Relaxed structures: B4PAsSb2

In B4PAsSb2, one Sb atom in 8 was replaced by Si, Te or Bi. All runs used one cell of 32 atoms, in which the atoms and the lattice relaxed.

B4PAsSb2 (I-42m), relaxed in PBEsol (GPAW):
{"group": "I-42m", "cell": {"a": 4.922, "c": 9.902}, "sites": [["As", "2a", 0, 0, 0], ["B", "8i", 0.2387, 0.2387, 0.3884], ["P", "2b", 0, 0, 0.5], ["Sb", "4d", 0, 0.5, 0.25]]}

B4PAsSb2 (I-42m), relaxed in LDA (VASP):
{"group": "I-42m", "cell": {"a": 4.904, "c": 9.875}, "sites": [["As", "2a", 0, 0, 0], ["B", "8i", 0.2388, 0.2388, 0.3891], ["P", "2b", 0, 0, 0.5], ["Sb", "4d", 0, 0.5, 0.25]]}

B4PAsSb2 (I-42m), relaxed in TM (VASP):
{"group": "I-42m", "cell": {"a": 4.911, "c": 9.902}, "sites": [["As", "2a", 0, 0, 0], ["B", "8i", 0.2383, 0.2383, 0.3894], ["P", "2b", 0, 0, 0.5], ["Sb", "4d", 0, 0.5, 0.25]]}

Si substituting for Sb in B4PAsSb2 (I-42m), 1 in 8, relaxed in r2SCAN (VASP):
{"group": "I-4", "cell": {"a": 6.927, "c": 19.878}, "sites": [["As", "8g", 0.2466, 0.7473, 0.6267], ["B", "8g", 0.0108, 0.7489, 0.9305], ["B", "8g", 0.0108, 0.2484, 0.1803], ["B", "8g", 0.0111, 0.2674, 0.6857], ["B", "8g", 0.0112, 0.7528, 0.4286], ["P", "8g", 0.2466, 0.2529, 0.6267], ["Sb", "2a", 0, 0, 0], ["Sb", "2b", 0, 0, 0.5], ["Sb", "2c", 0, 0.5, 0.25], ["Sb", "4e", 0, 0, 0.2503], ["Sb", "4f", 0, 0.5, 0.0017], ["Si", "2d", 0, 0.5, 0.75]]}

Si substituting for Sb in B4PAsSb2 (I-42m), 1 in 8, relaxed in PBEsol (GPAW):
{"group": "I-4", "cell": {"a": 6.892, "c": 19.767}, "sites": [["As", "8g", 0.2464, 0.7474, 0.6267], ["B", "8g", 0.0106, 0.2485, 0.1805], ["B", "8g", 0.0107, 0.7489, 0.9307], ["B", "8g", 0.011, 0.7526, 0.4289], ["B", "8g", 0.011, 0.2664, 0.6855], ["P", "8g", 0.2465, 0.2527, 0.6266], ["Sb", "2a", 0, 0, 0], ["Sb", "2b", 0, 0, 0.5], ["Sb", "2c", 0, 0.5, 0.25], ["Sb", "4e", 0, 0, 0.2504], ["Sb", "4f", 0, 0.5, 0.0017], ["Si", "2d", 0, 0.5, 0.75]]}

Si substituting for Sb in B4PAsSb2 (I-42m), 1 in 8, relaxed in TM (VASP):
{"group": "I-4", "cell": {"a": 6.875, "c": 19.758}, "sites": [["As", "8g", 0.246, 0.7471, 0.6268], ["B", "8g", 0.011, 0.2484, 0.1799], ["B", "8g", 0.0112, 0.7486, 0.9303], ["B", "8g", 0.0113, 0.7532, 0.4281], ["B", "8g", 0.0115, 0.2679, 0.6856], ["P", "8g", 0.2461, 0.2529, 0.6267], ["Sb", "2a", 0, 0, 0], ["Sb", "2b", 0, 0, 0.5], ["Sb", "2c", 0, 0.5, 0.25], ["Sb", "4e", 0, 0, 0.2505], ["Sb", "4f", 0, 0.5, 0.0021], ["Si", "2d", 0, 0.5, 0.75]]}

Te substituting for Sb in B4PAsSb2 (I-42m), 1 in 8, relaxed in r2SCAN (VASP):
{"group": "I-4", "cell": {"a": 7.013, "c": 19.854}, "sites": [["As", "8g", 0.2487, 0.7508, 0.1248], ["B", "8g", 0.0114, 0.247, 0.6799], ["B", "8g", 0.0118, 0.7496, 0.9308], ["B", "8g", 0.0119, 0.7513, 0.4302], ["B", "8g", 0.0121, 0.2506, 0.1805], ["P", "8g", 0.249, 0.249, 0.1248], ["Sb", "2a", 0, 0, 0], ["Sb", "2b", 0, 0, 0.5], ["Sb", "2c", 0, 0.5, 0.25], ["Sb", "4e", 0, 0, 0.2489], ["Sb", "4f", 0, 0.5, 0.0005], ["Te", "2d", 0, 0.5, 0.75]]}

Te substituting for Sb in B4PAsSb2 (I-42m), 1 in 8, relaxed in PBEsol (GPAW):
{"group": "I-4", "cell": {"a": 6.974, "c": 19.743}, "sites": [["As", "8g", 0.2487, 0.7508, 0.1247], ["B", "8g", 0.0113, 0.2469, 0.6801], ["B", "8g", 0.0116, 0.7496, 0.931], ["B", "8g", 0.0117, 0.7514, 0.4304], ["B", "8g", 0.0119, 0.2506, 0.1807], ["P", "8g", 0.249, 0.2491, 0.1248], ["Sb", "2a", 0, 0, 0], ["Sb", "2b", 0, 0, 0.5], ["Sb", "2c", 0, 0.5, 0.25], ["Sb", "4e", 0, 0, 0.2489], ["Sb", "4f", 0, 0.5, 0.0006], ["Te", "2d", 0, 0.5, 0.75]]}

Te substituting for Sb in B4PAsSb2 (I-42m), 1 in 8, relaxed in TM (VASP):
{"group": "I-4", "cell": {"a": 6.961, "c": 19.714}, "sites": [["As", "8g", 0.2487, 0.7509, 0.1248], ["B", "8g", 0.0115, 0.2475, 0.6798], ["B", "8g", 0.0119, 0.7494, 0.9306], ["B", "8g", 0.012, 0.7516, 0.4298], ["B", "8g", 0.0123, 0.2506, 0.1802], ["P", "8g", 0.2489, 0.7509, 0.8752], ["Sb", "2a", 0, 0, 0], ["Sb", "2b", 0, 0, 0.5], ["Sb", "2c", 0, 0.5, 0.25], ["Sb", "4e", 0, 0, 0.2489], ["Sb", "4f", 0, 0.5, 0.0007], ["Te", "2d", 0, 0.5, 0.75]]}

Bi substituting for Sb in B4PAsSb2 (I-42m), 1 in 8, relaxed in r2SCAN (VASP):
{"group": "I-4", "cell": {"a": 7.013, "c": 19.996}, "sites": [["As", "8g", 0.2489, 0.2507, 0.3755], ["B", "8g", 0.0115, 0.7485, 0.4315], ["B", "8g", 0.0116, 0.2504, 0.1808], ["B", "8g", 0.0116, 0.7506, 0.9305], ["B", "8g", 0.0117, 0.2441, 0.6786], ["Bi", "2d", 0, 0.5, 0.75], ["P", "8g", 0.2488, 0.7491, 0.3755], ["Sb", "2a", 0, 0, 0], ["Sb", "2b", 0, 0, 0.5], ["Sb", "2c", 0, 0.5, 0.25], ["Sb", "4e", 0, 0, 0.2503], ["Sb", "4f", 0, 0.5, 0.5009]]}

Bi substituting for Sb in B4PAsSb2 (I-42m), 1 in 8, relaxed in PBEsol (GPAW):
{"group": "I-4", "cell": {"a": 6.977, "c": 19.868}, "sites": [["As", "8g", 0.2488, 0.2509, 0.3755], ["B", "8g", 0.0113, 0.2504, 0.1809], ["B", "8g", 0.0113, 0.7483, 0.4317], ["B", "8g", 0.0113, 0.7507, 0.9306], ["B", "8g", 0.0115, 0.2437, 0.6786], ["Bi", "2d", 0, 0.5, 0.75], ["P", "8g", 0.2487, 0.7489, 0.3756], ["Sb", "2a", 0, 0, 0], ["Sb", "2b", 0, 0, 0.5], ["Sb", "2c", 0, 0.5, 0.25], ["Sb", "4e", 0, 0, 0.2502], ["Sb", "4f", 0, 0.5, 0.501]]}

Bi substituting for Sb in B4PAsSb2 (I-42m), 1 in 8, relaxed in LDA (VASP):
{"group": "I-4", "cell": {"a": 6.949, "c": 19.809}, "sites": [["As", "8g", 0.2489, 0.2508, 0.3755], ["B", "8g", 0.0112, 0.2503, 0.1806], ["B", "8g", 0.0112, 0.7485, 0.4312], ["B", "8g", 0.0112, 0.7506, 0.9303], ["B", "8g", 0.0114, 0.2443, 0.6784], ["Bi", "2d", 0, 0.5, 0.75], ["P", "8g", 0.2489, 0.749, 0.3755], ["Sb", "2a", 0, 0, 0], ["Sb", "2b", 0, 0, 0.5], ["Sb", "2c", 0, 0.5, 0.25], ["Sb", "4e", 0, 0, 0.2502], ["Sb", "4f", 0, 0.5, 0.5009]]}

Bi substituting for Sb in B4PAsSb2 (I-42m), 1 in 8, relaxed in TM (VASP):
{"group": "I-4", "cell": {"a": 6.96, "c": 19.867}, "sites": [["As", "8g", 0.2487, 0.2509, 0.3755], ["B", "8g", 0.0117, 0.2504, 0.1805], ["B", "8g", 0.0118, 0.7508, 0.9301], ["B", "8g", 0.0118, 0.7483, 0.4312], ["B", "8g", 0.0119, 0.2437, 0.6781], ["Bi", "2d", 0, 0.5, 0.75], ["P", "8g", 0.2488, 0.7488, 0.3755], ["Sb", "2a", 0, 0, 0], ["Sb", "2b", 0, 0, 0.5], ["Sb", "2c", 0, 0.5, 0.25], ["Sb", "4e", 0, 0, 0.2502], ["Sb", "4f", 0, 0.5, 0.5011]]}
